Orthorhombic Ni2Pt2AlSi7 from first principles

This crystal was modelled from PtAl2 (Fm-3m) by making a 1 + 1 superlattice of Pt and Ni (110) planes, then replacing 87.5% of the Al by Si in an ordered pattern.

Method
r2SCAN: meta-GGA DFT (VASP), gave the structure
PBEsol: plane-wave DFT (VASP), relaxed for itself
MACE-MPA-0: machine-learned potential, relaxed for itself

Computing times, on virtual CPUs of a shared Intel Xeon server
Method | k-points | One run
r2SCAN (VASP) | 6×6×6 | not given
r2SCAN (GPAW) | 6×6×6 | 7.6 min on 8 CPUs
PBEsol (VASP) | 6×6×6 | not given
OFR2 (VASP) | 6×6×6 | not given
MACE-MPA-0 | n/a | under 1 s on 1 CPU
PBEsol+DMFT (w2dynamics) | 6×6×6 | not given
One run is the wall time to compute the 12-atom cell from scratch, at fixed geometry with those k-points, plus any analysis of its bands, orbitals and charges, which differs between methods. DMFT's k-points and times are for primitive cells, which can have fewer atoms, and one run covers its bands and all the iterations of its loop.

The properties listed below are for a state with no moment on Ni. The density of states is a broadened average over interpolated bands, and can be 20% or more from the value at the Fermi level itself.

Properties
Method | Formation energy (eV/atom) | Volume per atom (Å³) | Bulk modulus (GPa) | Density of states within 0.4 eV of E_F (states/eV per atom)
r2SCAN | −0.464 | 14.50 | n/a | 0.17
PBEsol | −0.529 | 14.51 | n/a | 0.21
MACE-MPA-0 | −0.445 | 15.03 | 147 | n/a

It has no band gap in r2SCAN. Dynamical mean-field theory (PBEsol+DMFT in w2dynamics; U = 8.5 eV and J = 0.93 eV on Ni d) describes the paramagnet at 600 K. Such results depend on U and J. The paramagnet is a Fermi liquid. It has a mass enhancement of 1.0 and no large unscreened d moment.

Stability
At 0 K, MACE-MPA-0 finds no imaginary vibration at the zone centre.

Structure
data_Ni2Pt2AlSi7
_symmetry_space_group_name_H-M 'Fmm2'
_symmetry_Int_Tables_number 42
_cell_length_a 7.808
_cell_length_b 7.826
_cell_length_c 11.393
_cell_angle_alpha 90
_cell_angle_beta 90
_cell_angle_gamma 90
loop_
_atom_site_label
_atom_site_fract_x
_atom_site_fract_y
_atom_site_fract_z
Si1 0 0 0.8623
Si2 0 0 0.3707
Si3 0.25 0.25 0.1341
Si4 0 0 0.1346
Al1 0 0 0.6312
Si5 0.25 0.25 0.3659
Ni1 0.2435 0 0.2517
Pt1 0 0.2557 0.4989